Relaxed structures: InGaSe2

In InGaSe2, one In atom in 8 was replaced by Zn, Hg or Pb. All runs used one cell of 32 atoms, in which the atoms and the lattice relaxed.

InGaSe2 (P-6m2), relaxed in PBE+D3(BJ) (Quantum ESPRESSO):
{"group": "P-6m2", "cell": {"a": 3.891, "c": 16.455}, "sites": [["Ga", "2g", 0, 0, 0.0743], ["In", "2h", "1/3", "2/3", 0.4155], ["Se", "2g", 0, 0, 0.3326], ["Se", "2h", "1/3", "2/3", 0.1425]]}

Zn substituting for In in InGaSe2 (P-6m2), 1 in 8, spin-polarized, relaxed in PBE+D3(BJ) (Quantum ESPRESSO):
{"group": "P3m1", "cell": {"a": 7.782, "c": 16.057}, "sites": [["Ga", "1b", "1/3", "2/3", 0.0756], ["Ga", "1b", "1/3", "2/3", 0.9225], ["Ga", "3d", 0.3333, 0.1667, 0.0751], ["Ga", "3d", 0.3335, 0.1667, 0.9224], ["In", "1a", 0, 0, 0.4314], ["In", "3d", 0.5009, 0.0018, 0.4133], ["In", "3d", 0.501, 0.002, 0.5861], ["Se", "1a", 0, 0, 0.1442], ["Se", "1a", 0, 0, 0.8536], ["Se", "1b", "1/3", "2/3", 0.3296], ["Se", "1b", "1/3", "2/3", 0.6688], ["Se", "3d", 0.3227, 0.1614, 0.333], ["Se", "3d", 0.3232, 0.1616, 0.6653], ["Se", "3d", 0.5001, 0.0001, 0.8534], ["Se", "3d", 0.5002, 0.0005, 0.1445], ["Zn", "1a", 0, 0, 0.595]]}

Hg substituting for In in InGaSe2 (P-6m2), 1 in 8, relaxed in PBE+D3(BJ) (Quantum ESPRESSO):
{"group": "P3m1", "cell": {"a": 7.807, "c": 16.128}, "sites": [["Ga", "1b", "1/3", "2/3", 0.0747], ["Ga", "1b", "1/3", "2/3", 0.9222], ["Ga", "3d", 0.3334, 0.1667, 0.9227], ["Ga", "3d", 0.3335, 0.1668, 0.0749], ["Hg", "1a", 0, 0, 0.573], ["In", "1a", 0, 0, 0.4085], ["In", "3d", 0.5018, 0.0035, 0.4185], ["In", "3d", 0.5044, 0.0089, 0.5916], ["Se", "1a", 0, 0, 0.1432], ["Se", "1a", 0, 0, 0.8547], ["Se", "1b", "1/3", "2/3", 0.3361], ["Se", "1b", "1/3", "2/3", 0.6682], ["Se", "3d", 0.0003, 0.5002, 0.1434], ["Se", "3d", 0.3257, 0.1629, 0.6715], ["Se", "3d", 0.3396, 0.1698, 0.3297], ["Se", "3d", 0.5002, 0.0004, 0.8544]]}

Pb substituting for In in InGaSe2 (P-6m2), 1 in 8, spin-polarized, relaxed in PBE+D3(BJ) (Quantum ESPRESSO):
{"group": "P3m1", "cell": {"a": 7.819, "c": 16.484}, "sites": [["Ga", "1b", "1/3", "2/3", 0.0745], ["Ga", "1b", "1/3", "2/3", 0.9259], ["Ga", "3d", 0.3336, 0.1668, 0.9258], ["Ga", "3d", 0.3338, 0.1669, 0.0745], ["In", "1a", 0, 0, 0.3992], ["In", "3d", 0.5013, 0.0025, 0.4163], ["In", "3d", 0.5016, 0.0032, 0.5858], ["Pb", "1a", 0, 0, 0.5856], ["Se", "1a", 0, 0, 0.1418], ["Se", "1a", 0, 0, 0.8584], ["Se", "1b", "1/3", "2/3", 0.336], ["Se", "1b", "1/3", "2/3", 0.666], ["Se", "3d", 0.0001, 0.5001, 0.1421], ["Se", "3d", 0.0003, 0.5001, 0.8582], ["Se", "3d", 0.3463, 0.1732, 0.6733], ["Se", "3d", 0.3472, 0.1736, 0.3282]]}
